Relaxed structures: Pd3Tl2Se2

In Pd3Tl2Se2, a fraction x of the Se atoms was replaced by S. Every composition used one cell of 7 atoms with 2 of these sites, and the atoms and the lattice relaxed.

Pd3Tl2Se2 (R-3m), relaxed in r2SCAN (our DFT code):
{"group": "R-3m", "cell": {"a": 5.848, "c": 15.092}, "sites": [["Pd", "9d", 0, 0.5, 0.5], ["Se", "6c", 0, 0, 0.2853], ["Tl", "3a", 0, 0, 0], ["Tl", "3b", 0, 0, 0.5]]}

Pd3Tl2Se2 (R-3m), relaxed in PBEsol (our DFT code):
{"group": "R-3m", "cell": {"a": 5.763, "c": 14.793}, "sites": [["Pd", "9d", 0, 0.5, 0.5], ["Se", "6c", 0, 0, 0.2881], ["Tl", "3a", 0, 0, 0], ["Tl", "3b", 0, 0, 0.5]]}

Pd3Tl2Se2 (R-3m), relaxed in rMS-RPBEl (VASP):
{"group": "R-3m", "cell": {"a": 5.835, "c": 15.193}, "sites": [["Pd", "9d", 0, 0.5, 0.5], ["Se", "6c", 0, 0, 0.2837], ["Tl", "3a", 0, 0, 0], ["Tl", "3b", 0, 0, 0.5]]}

Pd3Tl2Se2 (R-3m), relaxed in r2SCAN+SOC (our DFT code):
{"group": "R-3m", "cell": {"a": 5.84, "c": 15.01}, "sites": [["Pd", "9d", 0, 0.5, 0.5], ["Se", "6c", 0, 0, 0.286], ["Tl", "3a", 0, 0, 0], ["Tl", "3b", 0, 0, 0.5]]}

Pd3Tl2Se2 (R-3m), relaxed in HSE06 (our DFT code):
{"group": "R-3m", "cell": {"a": 5.857, "c": 14.988}, "sites": [["Pd", "9d", 0, 0.5, 0.5], ["Se", "6c", 0, 0, 0.2841], ["Tl", "3a", 0, 0, 0], ["Tl", "3b", 0, 0, 0.5]]}

Pd3Tl2SeS (R3m), relaxed in rMS-RPBEl (VASP):
{"group": "R3m", "cell": {"a": 5.857, "c": 14.721}, "sites": [["Pd", "9b", 0.0029, 0.5015, 0.4974], ["S", "3a", 0, 0, 0.7207], ["Se", "3a", 0, 0, 0.2832], ["Tl", "3a", 0, 0, 0.5048], ["Tl", "3a", 0, 0, 0.999]]}

Pd3Tl2SeS (R3m), relaxed in r2SCAN+SOC (our DFT code):
{"group": "R3m", "cell": {"a": 5.863, "c": 14.501}, "sites": [["Pd", "9b", 0.0027, 0.5013, 0.497], ["S", "3a", 0, 0, 0.7183], ["Se", "3a", 0, 0, 0.2856], ["Tl", "3a", 0, 0, 0.5063], ["Tl", "3a", 0, 0, 0.9988]]}

Pd3Tl2SeS (R3m), relaxed in HSE06 (our DFT code):
{"group": "R3m", "cell": {"a": 5.885, "c": 14.457}, "sites": [["Pd", "9b", 0.1681, 0.3363, 0.8364], ["S", "3a", 0, 0, 0.2801], ["Se", "3a", 0, 0, 0.7165], ["Tl", "3a", 0, 0, 0.0013], ["Tl", "3a", 0, 0, 0.4929]]}

Pd3Tl2S2 (R-3m), relaxed in r2SCAN (our DFT code):
{"group": "R-3m", "cell": {"a": 5.883, "c": 14.17}, "sites": [["Pd", "9d", 0, 0.5, 0.5], ["S", "6c", 0, 0, 0.2801], ["Tl", "3a", 0, 0, 0], ["Tl", "3b", 0, 0, 0.5]]}

Pd3Tl2S2 (R-3m), relaxed in PBEsol (our DFT code):
{"group": "R-3m", "cell": {"a": 5.796, "c": 13.992}, "sites": [["Pd", "9d", 0, 0.5, 0.5], ["S", "6c", 0, 0, 0.2819], ["Tl", "3a", 0, 0, 0], ["Tl", "3b", 0, 0, 0.5]]}

Pd3Tl2S2 (R-3m), relaxed in HSE06 (our DFT code):
{"group": "R-3m", "cell": {"a": 5.899, "c": 14.069}, "sites": [["Pd", "9d", 0, 0.5, 0.5], ["S", "6c", 0, 0, 0.2786], ["Tl", "3a", 0, 0, 0], ["Tl", "3b", 0, 0, 0.5]]}
